Relaxed structures: GeSi5C5Sn

In GeSi5C5Sn, every Ge atom was replaced by Zr, Ta or Pb. Each began in the structure of GeSi5C5Sn, and the atoms and the lattice relaxed within its symmetry.

PbSi5C5Sn (P3), held on the lattice of GeSi5C5Sn, relaxed in PBE (VASP):
{"group": "P3", "cell": {"a": 5.709, "c": 5.45}, "sites": [["C", "1a", 0, 0, 0.6297], ["C", "1c", "2/3", "1/3", 0.5741], ["C", "3d", 0.0153, 0.702, 0.1344], ["Pb", "1b", "1/3", "2/3", 0.6476], ["Si", "1a", 0, 0, 0.9905], ["Si", "1b", "1/3", "2/3", 0.0962], ["Si", "3d", 0.3232, 0.262, 0.4768], ["Sn", "1c", "2/3", "1/3", 0.9785]]}
